Relaxed structures: MnNi3Zn2

Films of MnNi3Zn2 with (10-10) faces were cut to different thicknesses. Each has the bulk's composition, and bare surfaces. Indices refer to the conventional cell of the ordered crystal (P-3m1). On the cubic axes of the simpler crystal in which Mn and Zn aren't told apart, (10-10) is of the type {211}. The in-plane lattice was held at the bulk's, and all atoms relaxed.

MnNi3Zn2 (P-3m1), spin-polarized, relaxed in r2SCAN:
{"group": "P-3m1", "cell": {"a": 4.054, "c": 9.942}, "sites": [["Mn", "2d", "1/3", "2/3", 0.1663], ["Ni", "2c", 0, 0, 0.2517], ["Ni", "2d", "1/3", "2/3", 0.4173], ["Ni", "2d", "1/3", "2/3", 0.916], ["Zn", "1a", 0, 0, 0], ["Zn", "1b", 0, 0, 0.5], ["Zn", "2d", "1/3", "2/3", 0.6672]]}

The (10-10) surface of MnNi3Zn2 (P-3m1), 3.5 Å film, spin-polarized, relaxed in PBEsol:
12
Lattice="4.0211 0 0 0 9.8543 0 0 0 15.3213" pbc="T T F"
Zn 0 6.53 6.326
Mn 0 1.591 6.424
Ni 0 8.891 6.736
Ni 0 3.984 6.796
Ni 2.011 2.472 7.639
Zn 2.011 0 7.661
Zn 2.011 4.927 7.661
Ni 2.011 7.382 7.683
Ni 0 5.87 8.525
Ni 0 0.964 8.585
Mn 0 8.263 8.897
Zn 0 3.324 8.996

The (10-10) surface of MnNi3Zn2 (P-3m1), 3.5 Å film, spin-polarized, relaxed in r2SCAN:
12
Lattice="4.0541 0 0 0 9.9424 0 0 0 15.3213" pbc="T T F"
Mn 0 1.625 6.311
Zn 0 6.607 6.344
Ni 0 4.052 6.797
Ni 0 8.951 6.812
Ni 2.027 2.5 7.637
Zn 2.027 0 7.661
Zn 2.027 4.971 7.661
Ni 2.027 7.443 7.685
Ni 0 0.991 8.509
Ni 0 5.891 8.524
Zn 0 3.335 8.977
Mn 0 8.317 9.01

The (10-10) surface of MnNi3Zn2 (P-3m1), 7.0 Å film, spin-polarized, relaxed in PBEsol:
24
Lattice="4.0211 0 0 0 9.8543 0 0 0 18.8033" pbc="T T F"
Mn 0 1.636 6.596
Zn 0 6.526 6.586
Ni 0 8.952 6.732
Ni 0 4.015 6.849
Zn 2.011 0.183 7.53
Zn 2.011 5.115 7.479
Ni 2.011 7.603 7.516
Ni 2.011 2.656 7.641
Ni 0 0.728 8.875
Ni 0 5.625 8.895
Mn 0 8.143 8.867
Zn 0 3.157 9.031
Zn 2.011 6.697 9.773
Mn 2.011 1.711 9.936
Ni 2.011 4.229 9.908
Ni 2.011 9.127 9.928
Ni 0 7.199 11.163
Ni 0 2.252 11.287
Zn 0 4.739 11.324
Zn 0 9.671 11.273
Ni 2.011 5.839 11.954
Ni 2.011 0.903 12.072
Zn 2.011 3.329 12.217
Mn 2.011 8.218 12.207

The (10-10) surface of MnNi3Zn2 (P-3m1), 7.0 Å film, spin-polarized, relaxed in r2SCAN:
24
Lattice="4.0541 0 0 0 9.9424 0 0 0 18.8033" pbc="T T F"
Mn 0 1.628 6.502
Zn 0 6.562 6.571
Ni 0 8.987 6.702
Ni 0 4.056 6.827
Zn 2.027 0.129 7.521
Zn 2.027 5.125 7.493
Ni 2.027 7.617 7.512
Ni 2.027 2.648 7.61
Ni 0 0.759 8.838
Ni 0 5.68 8.881
Mn 0 8.233 8.884
Zn 0 3.206 9.004
Zn 2.027 6.737 9.799
Mn 2.027 1.71 9.919
Ni 2.027 4.263 9.923
Ni 2.027 9.183 9.966
Ni 0 7.294 11.194
Ni 0 2.325 11.291
Zn 0 4.817 11.31
Zn 0 9.814 11.283
Ni 2.027 5.886 11.976
Ni 2.027 0.955 12.101
Zn 2.027 3.38 12.232
Mn 2.027 8.314 12.301

The (10-10) surface of MnNi3Zn2 (P-3m1), 10.4 Å film, spin-polarized, relaxed in PBEsol:
36
Lattice="4.0211 0 0 0 9.8543 0 0 0 22.2853" pbc="T T F"
Mn 0 1.551 6.528
Zn 0 6.461 6.53
Ni 0 3.956 6.726
Ni 0 8.867 6.689
Zn 2.011 0.051 7.541
Zn 2.011 4.981 7.516
Ni 2.011 2.527 7.619
Ni 2.011 7.448 7.6
Ni 0 0.771 8.821
Ni 0 5.688 8.83
Mn 0 8.17 8.838
Zn 0 3.203 8.908
Zn 2.011 6.6 9.934
Mn 2.011 1.646 9.97
Ni 2.011 4.126 9.981
Ni 2.011 9.048 9.97
Zn 0 0 11.143
Zn 0 4.927 11.143
Ni 0 7.388 11.116
Ni 0 2.466 11.17
Ni 2.011 0.807 12.315
Ni 2.011 5.728 12.305
Mn 2.011 8.209 12.315
Zn 2.011 3.254 12.351
Mn 0 1.684 13.447
Zn 0 6.651 13.377
Ni 0 4.166 13.456
Ni 0 9.083 13.464
Ni 2.011 2.406 14.686
Ni 2.011 7.327 14.667
Zn 2.011 9.803 14.744
Zn 2.011 4.873 14.769
Ni 0 0.987 15.596
Ni 0 5.898 15.559
Zn 0 3.393 15.756
Mn 0 8.303 15.757
